Crystal record: Hf4ZrSe10 (C2/m)

The starting structure is that of HfSe2 (P-3m1), with 1/5 of the Hf replaced by Zr in one ordered arrangement.

VASP relaxed the cell in r2SCAN+D3(BJ), with PBE PAW potentials (Se, Zr_sv, Hf_pv), a 450 eV cutoff, Gaussian smearing of 0.02 eV. That geometry also served for the hybrid HSE06@PBE (GPAW). A copy was also relaxed with rev-vdW-DF2 (VASP).

Computing times, on virtual CPUs of a shared Intel Xeon server
Method | k-points | One run
r2SCAN+D3(BJ) (VASP) | 6×6×2 | not given
r2SCAN+D3(BJ) (GPAW) | 6×6×2 | 49 min on 8 CPUs
rev-vdW-DF2 (VASP) | 6×6×2 | not given
GLLB-SC (GPAW) | 6×6×2 | 8.8 min on 2 CPUs
LAK (VASP) | 6×6×2 | not given
HSE06@PBE (GPAW) | 4×4×1 | 5.5 min on 4 CPUs
One run is the wall time to compute the 15-atom cell from scratch, at fixed geometry with those k-points, plus any analysis of its bands, orbitals and charges, which differs between methods.

Property | r2SCAN+D3(BJ) | HSE06@PBE | rev-vdW-DF2
Band gap (eV) | 0.75 | 1.22 | 0.29
Formation energy (eV/atom) | −1.567 | n/a | −1.350
Volume per atom (Å³) | 25.18 | n/a | 24.91
Harmonic-mean hole mass (m_e) | 0.55 | n/a | n/a

In r2SCAN+D3(BJ) the valence edge is mainly Se p; the conduction edge is mainly Hf d and Zr d. In GPAW, r2SCAN+D3(BJ) gives a harmonic-mean hole mass of 0.32 m_e. GLLB-SC in the program GPAW disagrees on the harmonic-mean hole mass, giving 0.35 m_e.

The crystal is monoclinic (C2/m). Its primitive cell in POSCAR format:
Hf4ZrSe10
1.0
0 -3.7571 0
-6.9921 1.8786 0.0877
0.3763 0 -14.3819
Se Zr Hf
10 1 4
Direct
0.9331 0.8663 0.381
0.2674 0.5347 0.2162
0.5336 0.0672 0.1829
0.8669 0.7339 0.0167
0.1331 0.2661 0.9833
0.4664 0.9328 0.8171
0.7326 0.4653 0.7838
0.0669 0.1337 0.619
0.3317 0.6633 0.5844
0.6683 0.3367 0.4156
0.5 0 0.5
0.1006 0.2013 0.2995
0.7002 0.4004 0.0998
0.2998 0.5996 0.9002
0.8994 0.7987 0.7005